Relaxed structures: Au

The outermost plane of Au on both faces of a (111) film of Au was replaced by Pd, Ag or Pt. The film has 5 atoms in its cell. They relaxed, at the in-plane lattice that an earlier step gave it.

A (111) film of Au, about 12 Å thick, with Pd for the outermost Au, relaxed in PBEsol (GPAW):
5
Lattice="2.9015 0 0 -1.4508 2.5128 0 0 0 22.4334" pbc="T T F"
Pd 0 1.675 6.636
Au 1.451 0.838 8.86
Au 0 0 11.217
Au 0 1.675 13.574
Pd 1.451 0.838 15.798

A (111) film of Au, about 12 Å thick, with Pt for the outermost Au, relaxed in PBEsol (GPAW):
5
Lattice="2.9015 0 0 -1.4508 2.5128 0 0 0 22.4334" pbc="T T F"
Pt 0 1.675 6.6
Au 1.451 0.838 8.871
Au 0 0 11.217
Au 0 1.675 13.563
Pt 1.451 0.838 15.834
